Tetragonal CuCd2GaS4 from first principles

The starting structure is that of CuCd2GaTe4 (I-42m), with Te replaced by S.

How was it computed?
Structure relaxed by PBE in our DFT code. Also run on that structure: the hybrid HSE06 (our DFT code) and PBE+D3(BJ)+U (VASP; U = 5.2 eV on Cu d).

Computing times, on virtual CPUs of a shared Intel Xeon (Granite Rapids) server
Method | k-points | One run
PBE (our DFT code) | 6×6×6 | 65 s on 1 CPU
PBE+D3(BJ)+U (VASP) | 6×6×6 | not given
r2SCAN (our DFT code) | 6×6×6 | 57 s on 1 CPU
HSE06 (our DFT code) | 3×3×3 | 85 s on 2 CPUs
One run is the wall time to compute the 8-atom cell from scratch, at fixed geometry with those k-points, plus any analysis of its bands, orbitals and charges, which differs between methods.

The formation energy's elemental references include the S8 molecule.

What does the calculation predict?
Property | Method and value
Band gap (eV) | PBE gives 0.51, HSE06 gives 1.76, PBE+D3(BJ)+U gives 1.02
Formation energy (eV/atom) | PBE gives −0.601
Volume per atom (Å³) | PBE gives 22.41
Bulk modulus (GPa) | PBE gives 62
Harmonic-mean electron mass (m_e) | PBE gives 0.101, PBE+D3(BJ)+U gives 0.130
Harmonic-mean hole mass (m_e) | PBE gives 0.38, PBE+D3(BJ)+U gives 0.35

In PBE the gap is direct; the valence edge is mainly Cu d and S p; the conduction edge is mainly Cd s and S s. r2SCAN in our DFT code disagrees on the harmonic-mean hole mass, giving 0.64 m_e. The machine-learned potential PET-MAD-S 1.6 disagrees on the formation energy, giving −0.762 eV/atom.

What is known of its stability?
At 0 K, PBE finds no imaginary vibration at the zone centre.

Where are the atoms?
The crystal is tetragonal (I-42m). Its primitive cell in extended XYZ format, in Å:
8
Lattice="-2.8055 -5.6956 -2.8055 2.8055 -5.6956 2.8055 -2.8055 5.6956 2.8055" pbc="T T T"
S -1.395 -4.45 1.395
S 1.395 -6.941 1.395
S -1.41 1.245 1.41
S -1.395 -6.941 -1.395
Cu 0 0 0
Ga 0 -5.696 0
Cd -2.805 -2.848 0
Cd 0 -2.848 2.805